Relaxed structures: Mg2PdBi

Films of Mg2PdBi with (110) faces were cut to different thicknesses. Each has the bulk's composition, and bare surfaces. Indices refer to the conventional cell of the ordered crystal (P4/mmm). The in-plane lattice was held at the bulk's, and all atoms relaxed.

Mg2PdBi (P4/mmm), relaxed in PBEsol:
{"group": "P4/mmm", "cell": {"a": 3.299, "c": 7.597}, "sites": [["Bi", "1d", 0.5, 0.5, 0.5], ["Mg", "2g", 0, 0, 0.1932], ["Pd", "1c", 0.5, 0.5, 0]]}

Mg2PdBi (P4/mmm), relaxed in r2SCAN+SOC:
{"group": "P4/mmm", "cell": {"a": 3.299, "c": 7.768}, "sites": [["Bi", "1d", 0.5, 0.5, 0.5], ["Mg", "2g", 0, 0, 0.1916], ["Pd", "1c", 0.5, 0.5, 0]]}

The (110) surface of Mg2PdBi (P4/mmm), 4.6 Å film, relaxed in r2SCAN:
8
Lattice="7.591 0 0 0 4.7001 0 0 0 15.3206" pbc="T T F"
Bi 3.795 0 6.261
Mg 1.668 2.35 6.491
Mg 5.923 2.35 6.491
Pd 0 0 6.865
Pd 0 2.35 8.456
Mg 1.668 0 8.83
Mg 5.923 0 8.83
Bi 3.795 2.35 9.06

The (110) surface of Mg2PdBi (P4/mmm), 4.6 Å film, relaxed in PBEsol:
8
Lattice="7.5981 0 0 0 4.6658 0 0 0 15.3206" pbc="T T F"
Bi 3.799 0 6.303
Mg 1.657 2.333 6.466
Mg 5.941 2.333 6.466
Pd 0 0 6.875
Pd 0 2.333 8.446
Mg 1.657 0 8.855
Mg 5.941 0 8.855
Bi 3.799 2.333 9.018

The (110) surface of Mg2PdBi (P4/mmm), 4.6 Å film, relaxed in r2SCAN+SOC:
8
Lattice="7.7688 0 0 0 4.6654 0 0 0 15.3206" pbc="T T F"
Bi 3.884 0 6.182
Mg 1.73 2.333 6.51
Mg 6.038 2.333 6.51
Pd 0 0 6.894
Pd 0 2.333 8.426
Mg 1.73 0 8.81
Mg 6.038 0 8.81
Bi 3.884 2.333 9.139

The (110) surface of Mg2PdBi (P4/mmm), 7.0 Å film, relaxed in r2SCAN:
12
Lattice="7.591 0 0 0 4.7001 0 0 0 17.6412" pbc="T T F"
Bi 3.795 0 6.349
Mg 1.514 2.35 6.543
Mg 6.077 2.35 6.543
Pd 0 0 6.817
Mg 1.614 0 8.821
Mg 5.977 0 8.821
Pd 0 2.35 8.821
Bi 3.795 2.35 8.821
Pd 0 0 10.825
Mg 1.514 2.35 11.098
Mg 6.077 2.35 11.098
Bi 3.795 0 11.292

The (110) surface of Mg2PdBi (P4/mmm), 7.0 Å film, relaxed in PBEsol:
12
Lattice="7.5981 0 0 0 4.6658 0 0 0 17.6412" pbc="T T F"
Bi 3.799 0 6.374
Mg 1.512 2.333 6.537
Mg 6.086 2.333 6.537
Pd 0 0 6.835
Mg 1.63 0 8.821
Mg 5.968 0 8.821
Pd 0 2.333 8.821
Bi 3.799 2.333 8.821
Pd 0 0 10.806
Mg 1.512 2.333 11.104
Mg 6.086 2.333 11.104
Bi 3.799 0 11.267

The (110) surface of Mg2PdBi (P4/mmm), 7.0 Å film, relaxed in r2SCAN+SOC:
12
Lattice="7.7688 0 0 0 4.6654 0 0 0 17.6412" pbc="T T F"
Bi 3.884 0 6.292
Mg 1.541 2.333 6.563
Mg 6.228 2.333 6.563
Pd 0 0 6.87
Mg 1.68 0 8.821
Mg 6.089 0 8.821
Pd 0 2.333 8.821
Bi 3.884 2.333 8.821
Pd 0 0 10.771
Mg 1.541 2.333 11.078
Mg 6.228 2.333 11.078
Bi 3.884 0 11.349

The (110) surface of Mg2PdBi (P4/mmm), 9.3 Å film, relaxed in r2SCAN:
16
Lattice="7.591 0 0 0 4.7001 0 0 0 19.9618" pbc="T T F"
Bi 3.795 0 6.128
Mg 1.594 2.35 6.534
Mg 5.997 2.35 6.534
Pd 0 0 6.819
Pd 0 2.35 8.815
Bi 3.795 2.35 8.797
Mg 1.552 0 8.856
Mg 6.039 0 8.856
Pd 0 0 11.147
Mg 1.552 2.35 11.106
Mg 6.039 2.35 11.106
Bi 3.795 0 11.165
Pd 0 2.35 13.142
Mg 1.594 0 13.428
Mg 5.997 0 13.428
Bi 3.795 2.35 13.834

The (110) surface of Mg2PdBi (P4/mmm), 9.3 Å film, relaxed in PBEsol:
16
Lattice="7.5981 0 0 0 4.6658 0 0 0 19.9618" pbc="T T F"
Bi 3.799 0 6.238
Mg 1.547 2.333 6.536
Mg 6.051 2.333 6.536
Pd 0 0 6.824
Pd 0 2.333 8.821
Bi 3.799 2.333 8.785
Mg 1.545 0 8.869
Mg 6.053 0 8.869
Pd 0 0 11.141
Mg 1.545 2.333 11.092
Mg 6.053 2.333 11.092
Bi 3.799 0 11.177
Pd 0 2.333 13.138
Mg 1.547 0 13.426
Mg 6.051 0 13.426
Bi 3.799 2.333 13.724

The (110) surface of Mg2PdBi (P4/mmm), 9.3 Å film, relaxed in r2SCAN+SOC:
16
Lattice="7.7688 0 0 0 4.6654 0 0 0 19.9618" pbc="T T F"
Bi 3.884 0 6.076
Mg 1.579 2.333 6.581
Mg 6.19 2.333 6.581
Pd 0 0 6.855
Pd 0 2.333 8.834
Bi 3.884 2.333 8.767
Mg 1.571 0 8.882
Mg 6.198 0 8.882
Pd 0 0 11.128
Mg 1.571 2.333 11.08
Mg 6.198 2.333 11.08
Bi 3.884 0 11.195
Pd 0 2.333 13.106
Mg 1.579 0 13.381
Mg 6.19 0 13.381
Bi 3.884 2.333 13.886
